Relaxed structures: BaPbTi2O6

Biaxial strain was applied to BaPbTi2O6 in the (110) plane. Positive strain is tensile. The atoms and the rest of the lattice relaxed, so that the only stress is the imposed one.

BaPbTi2O6 (P4/mmm), -1% biaxial strain in the (110) plane, relaxed in PBE (Quantum ESPRESSO):
{"group": "Cmmm", "cell": {"a": 5.6, "b": 5.694, "c": 7.906}, "sites": [["Ba", "2d", 0, 0, 0.5], ["O", "2b", 0, 0.5, 0], ["O", "2c", 0, 0.5, 0.5], ["O", "8m", 0.25, 0.25, 0.2461], ["Pb", "2a", 0, 0, 0], ["Ti", "4l", 0, 0.5, 0.2464]]}

BaPbTi2O6 (P4/mmm), +1% biaxial strain in the (110) plane, relaxed in PBE (Quantum ESPRESSO):
{"group": "Cmmm", "cell": {"a": 5.621, "b": 5.713, "c": 8.065}, "sites": [["Ba", "2d", 0, 0, 0.5], ["O", "2b", 0, 0.5, 0], ["O", "2c", 0, 0.5, 0.5], ["O", "8m", 0.25, 0.25, 0.2461], ["Pb", "2a", 0, 0, 0], ["Ti", "4l", 0, 0.5, 0.2461]]}

BaPbTi2O6 (P4/mmm), +2% biaxial strain in the (110) plane, relaxed in PBE (Quantum ESPRESSO):
{"group": "Cmmm", "cell": {"a": 5.587, "b": 5.77, "c": 8.145}, "sites": [["Ba", "2d", 0, 0, 0.5], ["O", "2b", 0, 0.5, 0], ["O", "2c", 0, 0.5, 0.5], ["O", "8m", 0.25, 0.25, 0.2461], ["Pb", "2a", 0, 0, 0], ["Ti", "4l", 0, 0.5, 0.2459]]}

BaPbTi2O6 (P4/mmm), +2% biaxial strain in the (110) plane, other dimensions held, relaxed in PBE (Quantum ESPRESSO):
{"group": "Cmmm", "cell": {"a": 5.656, "b": 5.77, "c": 8.145}, "sites": [["Ba", "2d", 0, 0, 0.5], ["O", "2b", 0, 0.5, 0], ["O", "2c", 0, 0.5, 0.5], ["O", "8m", 0.25, 0.25, 0.246], ["Pb", "2a", 0, 0, 0], ["Ti", "4l", 0, 0.5, 0.2458]]}
